Relaxed structures: In3GaTe2Se2

In In3GaTe2Se2, one In atom in 12 (next to 1 In and 3 Se) was replaced by Al or Pb. All runs used one cell of 32 atoms, in which the atoms and the lattice relaxed.

In3GaTe2Se2 (P3m1), relaxed in PBE+D3(BJ) (VASP):
{"group": "P3m1", "cell": {"a": 4.117, "c": 16.934}, "sites": [["Ga", "1b", "1/3", "2/3", 0.6714], ["In", "1b", "1/3", "2/3", 0.8264], ["In", "1c", "2/3", "1/3", 0.1728], ["In", "1c", "2/3", "1/3", 0.3374], ["Se", "1b", "1/3", "2/3", 0.4113], ["Se", "1c", "2/3", "1/3", 0.9], ["Te", "1b", "1/3", "2/3", 0.084], ["Te", "1c", "2/3", "1/3", 0.5967]]}

Al substituting for In (next to 1 In and 3 Se) in In3GaTe2Se2 (P3m1), 1 in 12, relaxed in PBE+D3(BJ) (VASP):
{"group": "P3m1", "cell": {"a": 8.197, "c": 16.911}, "sites": [["Al", "1a", 0, 0, 0.6535], ["Ga", "1b", "1/3", "2/3", 0.3293], ["Ga", "3d", 0.3336, 0.1668, 0.3288], ["In", "1a", 0, 0, 0.8122], ["In", "1b", "1/3", "2/3", 0.1739], ["In", "3d", 0.0003, 0.5001, 0.8295], ["In", "3d", 0.0062, 0.5031, 0.665], ["In", "3d", 0.3337, 0.1669, 0.1736], ["Se", "1a", 0, 0, 0.0999], ["Se", "1b", "1/3", "2/3", 0.5863], ["Se", "3d", 0.0001, 0.5, 0.0994], ["Se", "3d", 0.3186, 0.1593, 0.5937], ["Te", "1a", 0, 0, 0.4037], ["Te", "1b", "1/3", "2/3", 0.9189], ["Te", "3d", 0.322, 0.161, 0.9131], ["Te", "3d", 0.5003, 0.0006, 0.4044]]}

Pb substituting for In (next to 1 In and 3 Se) in In3GaTe2Se2 (P3m1), 1 in 12, relaxed in PBE+D3(BJ) (VASP):
{"group": "P3m1", "cell": {"a": 8.273, "c": 16.933}, "sites": [["Ga", "1b", "1/3", "2/3", 0.328], ["Ga", "3d", 0.3342, 0.1671, 0.3289], ["In", "1a", 0, 0, 0.8379], ["In", "1b", "1/3", "2/3", 0.1728], ["In", "3d", 0.3339, 0.1669, 0.1736], ["In", "3d", 0.5014, 0.0027, 0.8274], ["In", "3d", 0.5015, 0.0031, 0.6624], ["Pb", "1a", 0, 0, 0.6577], ["Se", "1a", 0, 0, 0.101], ["Se", "1b", "1/3", "2/3", 0.5908], ["Se", "3d", 0.3524, 0.1762, 0.5832], ["Se", "3d", 0.5002, 0.0005, 0.1002], ["Te", "1a", 0, 0, 0.4025], ["Te", "1b", "1/3", "2/3", 0.9137], ["Te", "3d", 0.0009, 0.5004, 0.4029], ["Te", "3d", 0.342, 0.171, 0.9201]]}
